Relaxed structures: Mn2IrN

Films of Mn2IrN with (11-20) faces were cut to different thicknesses. Each has the bulk's composition, and bare surfaces. Indices refer to the conventional cell of the ordered crystal (P-6m2). The in-plane lattice was held at the bulk's, and all atoms relaxed.

The (11-20) surface of Mn2IrN (P-6m2), 4.0 Å film, spin-polarized, relaxed in r2SCAN (doubtful: the cells may be in different spin or electronic states, so their differences needn't come from the stated change):
12
Lattice="6.6028 0 0 0 4.5904 0 0 0 15.6374" pbc="T T F"
N 3.301 0.823 6.442
Mn 1.971 2.254 6.422
Mn 4.632 2.254 6.422
Ir 0 0.686 6.473
Mn 2.131 0.064 7.819
Mn 4.472 0.064 7.819
Ir 0 3.058 7.819
N 3.301 3.145 7.819
Ir 0 0.686 9.165
N 3.301 0.823 9.196
Mn 1.971 2.254 9.215
Mn 4.632 2.254 9.215

The (11-20) surface of Mn2IrN (P-6m2), 6.6 Å film, spin-polarized, relaxed in r2SCAN (doubtful):
20
Lattice="6.6028 0 0 0 4.5904 0 0 0 18.2749" pbc="T T F"
N 3.301 0.836 6.303
Mn 1.973 2.269 6.283
Mn 4.629 2.269 6.283
Ir 0 0.687 6.356
N 3.301 3.093 7.62
Mn 2.046 0.042 7.715
Mn 4.556 0.042 7.715
Ir 0 3.029 7.729
Ir 0 0.712 9.137
N 3.301 0.728 9.137
Mn 2.064 2.313 9.137
Mn 4.538 2.313 9.137
Ir 0 3.029 10.546
Mn 2.046 0.042 10.56
Mn 4.556 0.042 10.56
N 3.301 3.093 10.655
Ir 0 0.687 11.919
N 3.301 0.836 11.972
Mn 1.973 2.269 11.992
Mn 4.629 2.269 11.992

The (11-20) surface of Mn2IrN (P-6m2), 6.6 Å film, spin-polarized, relaxed in PBEsol (doubtful):
20
Lattice="6.5906 0 0 0 4.5671 0 0 0 18.2749" pbc="T T F"
N 3.295 0.831 6.51
Ir 0 0.765 6.587
Mn 2.021 2.199 6.566
Mn 4.57 2.199 6.566
Ir 0 3.089 7.795
N 3.295 3.087 7.752
Mn 2.119 4.56 7.784
Mn 4.471 4.56 7.784
Ir 0 0.764 9.137
N 3.295 0.769 9.137
Mn 2.088 2.302 9.137
Mn 4.503 2.302 9.137
Ir 0 3.089 10.48
N 3.295 3.087 10.523
Mn 2.119 4.56 10.49
Mn 4.471 4.56 10.49
Ir 0 0.765 11.688
Mn 2.021 2.199 11.709
Mn 4.57 2.199 11.709
N 3.295 0.831 11.765

The (11-20) surface of Mn2IrN (P-6m2), 9.2 Å film, spin-polarized, relaxed in r2SCAN (doubtful: the cells may be in different spin or electronic states, so their differences needn't come from the stated change):
28
Lattice="6.6028 0 0 0 4.5904 0 0 0 20.9123" pbc="T T F"
Ir 0 0.672 6.403
N 3.301 0.777 6.367
Mn 1.975 2.219 6.368
Mn 4.628 2.219 6.368
N 3.301 3.066 7.707
Mn 2.095 0.039 7.751
Mn 4.508 0.039 7.751
Ir 0 3.051 7.771
Ir 0 0.771 9.09
N 3.301 0.807 9.106
Mn 2.115 2.334 9.102
Mn 4.488 2.334 9.102
Mn 2.082 0.026 10.456
Mn 4.521 0.026 10.456
Ir 0 3.044 10.456
N 3.301 3.091 10.456
Ir 0 0.771 11.822
N 3.301 0.807 11.806
Mn 2.115 2.334 11.81
Mn 4.488 2.334 11.81
Ir 0 3.051 13.141
Mn 2.095 0.039 13.161
Mn 4.508 0.039 13.161
N 3.301 3.066 13.205
Ir 0 0.672 14.51
N 3.301 0.777 14.545
Mn 1.975 2.219 14.544
Mn 4.628 2.219 14.544

The (11-20) surface of Mn2IrN (P-6m2), 9.2 Å film, spin-polarized, relaxed in PBEsol (doubtful):
28
Lattice="6.5906 0 0 0 4.5671 0 0 0 20.9123" pbc="T T F"
Ir 0 0.73 6.548
N 3.295 0.835 6.502
Mn 2.011 2.216 6.56
Mn 4.579 2.216 6.56
Mn 2.113 0.004 7.778
Mn 4.477 0.004 7.778
Ir 0 3.065 7.808
N 3.295 3.078 7.792
Ir 0 0.755 9.13
N 3.295 0.776 9.136
Mn 2.091 2.29 9.151
Mn 4.499 2.29 9.151
Mn 2.085 0.004 10.456
Mn 4.505 0.004 10.456
Ir 0 3.041 10.456
N 3.295 3.064 10.456
Ir 0 0.755 11.782
N 3.295 0.776 11.777
Mn 2.091 2.29 11.761
Mn 4.499 2.29 11.761
Mn 2.113 0.004 13.135
Mn 4.477 0.004 13.135
Ir 0 3.065 13.104
N 3.295 3.078 13.12
Ir 0 0.73 14.364
N 3.295 0.835 14.411
Mn 2.011 2.216 14.353
Mn 4.579 2.216 14.353

The (11-20) surface of Mn2IrN (P-6m2), 11.9 Å film, spin-polarized, relaxed in r2SCAN (doubtful):
36
Lattice="6.6028 0 0 0 4.5904 0 0 0 23.5497" pbc="T T F"
N 3.301 0.834 6.124
Mn 1.963 2.277 6.085
Mn 4.64 2.277 6.085
Ir 0 0.684 6.216
N 3.301 3.089 7.446
Mn 2.057 0.049 7.534
Mn 4.546 0.049 7.534
Ir 0 3.029 7.584
Ir 0 0.718 8.965
N 3.301 0.729 8.959
Mn 2.064 2.312 8.954
Mn 4.539 2.312 8.954
Mn 2.05 0.003 10.341
Mn 4.553 0.003 10.341
Ir 0 3.03 10.41
N 3.301 3.076 10.403
Ir 0 0.738 11.775
N 3.301 0.777 11.775
Mn 2.063 2.314 11.775
Mn 4.54 2.314 11.775
Ir 0 3.03 13.14
N 3.301 3.076 13.147
Mn 2.05 0.003 13.209
Mn 4.553 0.003 13.209
Ir 0 0.718 14.585
N 3.301 0.729 14.591
Mn 2.064 2.312 14.595
Mn 4.539 2.312 14.595
Mn 2.057 0.049 16.016
Mn 4.546 0.049 16.016
Ir 0 3.029 15.966
N 3.301 3.089 16.103
Ir 0 0.684 17.334
N 3.301 0.834 17.426
Mn 1.963 2.277 17.465
Mn 4.64 2.277 17.465

The (11-20) surface of Mn2IrN (P-6m2), 11.9 Å film, spin-polarized, relaxed in PBEsol (doubtful):
36
Lattice="6.5906 0 0 0 4.5671 0 0 0 23.5497" pbc="T T F"
Ir 0 0.741 6.55
N 3.295 0.832 6.509
Mn 2.015 2.21 6.569
Mn 4.576 2.21 6.569
Ir 0 3.07 7.8
N 3.295 3.067 7.803
Mn 2.115 4.563 7.783
Mn 4.475 4.563 7.783
Ir 0 0.757 9.112
N 3.295 0.773 9.146
Mn 2.09 2.29 9.154
Mn 4.501 2.29 9.154
Mn 2.08 0.007 10.462
Mn 4.51 0.007 10.462
Ir 0 3.041 10.461
N 3.295 3.059 10.463
Ir 0 0.773 11.775
N 3.295 0.764 11.775
Mn 2.085 2.289 11.775
Mn 4.506 2.289 11.775
Mn 2.08 0.007 13.087
Mn 4.51 0.007 13.087
Ir 0 3.041 13.088
N 3.295 3.059 13.087
Ir 0 0.757 14.437
N 3.295 0.773 14.404
Mn 2.09 2.29 14.396
Mn 4.501 2.29 14.396
Ir 0 3.07 15.75
N 3.295 3.067 15.747
Mn 2.115 4.563 15.767
Mn 4.475 4.563 15.767
Ir 0 0.741 17
N 3.295 0.832 17.041
Mn 2.015 2.21 16.98
Mn 4.576 2.21 16.98
